Crystal record: Sn4BiTe5 (I4/m)

The starting structure is a calculated one from the Alexandria database (agm006089769).

How was it computed?
r2SCAN: meta-GGA DFT (our DFT code), gave the structure
PBEsol: plane-wave DFT (our DFT code), relaxed for itself
r2SCAN+SOC: meta-GGA DFT (our DFT code), at the r2SCAN geometry
PET-MAD-S 1.6: machine-learned potential, relaxed for itself

Computing times, on virtual CPUs of a shared AMD EPYC server
Method | k-points | One run
r2SCAN (our DFT code) | 6×6×6 | 1.8 min on 1 CPU
r2SCAN (GPAW) | 6×6×6 | not given
PBEsol (our DFT code) | 6×6×6 | 80 s on 1 CPU
r2SCAN+SOC (our DFT code) | 6×6×6 | 89 s on 4 CPUs
HSE06 (our DFT code) | 6×6×6 | 45 s on 16 CPUs
PET-MAD-S 1.6 | n/a | under 1 s on 1 CPU
One run is the wall time to compute the 10-atom cell from scratch, at fixed geometry with those k-points, plus any analysis of its bands, orbitals and charges, which differs between methods.

The density of states is a broadened average over interpolated bands, and can be 20% or more from the value at the Fermi level itself.

Where are the atoms?
data_Sn4BiTe5
_symmetry_space_group_name_H-M 'I4/m'
_symmetry_Int_Tables_number 87
_cell_length_a 10.109
_cell_length_b 10.109
_cell_length_c 6.376
_cell_angle_alpha 90
_cell_angle_beta 90
_cell_angle_gamma 90
loop_
_atom_site_label
_atom_site_fract_x
_atom_site_fract_y
_atom_site_fract_z
Sn1 0.1979 0.4003 0
Te1 0 0 0.5
Te2 0.3021 0.1003 0
Bi1 0 0 0

What does the calculation predict?
Property | r2SCAN | PBEsol | r2SCAN+SOC | PET-MAD-S 1.6
Formation energy (eV/atom) | −0.201 | −0.233 | n/a | −0.250
Volume per atom (Å³) | 32.57 | 31.39 | n/a | 32.91
Bulk modulus (GPa) | n/a | n/a | n/a | 39
Density of states at E_F (states/eV per atom) | 0.45 | 0.44 | 0.26 | n/a
Highest phonon at Γ (cm⁻¹) | n/a | 105 | n/a | 102

It has no band gap in r2SCAN, and the states at the Fermi level are mainly Sn p and Bi p. It has none in HSE06 either.

What is known of its stability?
At 0 K, PBEsol finds almost no stiffness against one strain.